NbHfV2O8 (C222)

NbHfV2O8 was built from NbTi3O8 (C222; itself made from TiO2 by substitution) by replacing Ti by Hf, then replacing 66.7% of the Hf by V in an ordered pattern.

Method
The geometry is from PBEsol (VASP, 520 eV cutoff) under symmetry constraints. Values from the machine-learned potential MACE-MPA-0 follow a separate relaxation.

Computing times, on virtual CPUs of a shared server
Method | k-points | One run
PBEsol (VASP) | 6×6×6 | 3.6 min on 6 CPUs
MACE-MPA-0 | n/a | under 1 s on 1 CPU
One run is the wall time to compute the 12-atom cell from scratch, at fixed geometry with those k-points, plus any analysis of its bands, orbitals and charges, which differs between methods.

A machine-learned potential finds that this structure, once disturbed, distorts and gains at least 9 meV per atom. PBEsol often misses the gap of magnetic compounds like this one. The density of states is a broadened average over interpolated bands, and can be 20% or more from the value at the Fermi level itself. Bulk NbHfV2O8 was computed with parallel spins. At its relaxed geometry under PBEsol, one antiparallel start ends about 115 meV per magnetic atom higher, and no other order was tried.

Structure
Orthorhombic, C222 (No. 21), with a = 5.441 Å, b = 9.814 Å, c = 5.439 Å
O 8l (0.255, 0.048, 0.255), 4g (0, 0.215, 0), 4h (0, 0.292, 1/2)
Hf 2a (0, 0, 0)
V 4k (1/4, 1/4, 0.245)
Nb 2c (0, 1/2, 1/2)

Properties
Property | Method and value
Formation energy (eV/atom) | PBEsol gives −2.779
Spin moment per atom (μB) | PBEsol gives 0.25
Volume per atom (Å³) | PBEsol gives 12.10, MACE-MPA-0 gives 12.88
Density of states within 0.4 eV of E_F (states/eV per atom) | PBEsol gives 0.46

It has no band gap in PBEsol, and the states at the Fermi level are mainly V d.

Stability
At 0 K, MACE-MPA-0 finds it unstable, with imaginary vibration at the zone centre (down to 599i cm⁻¹).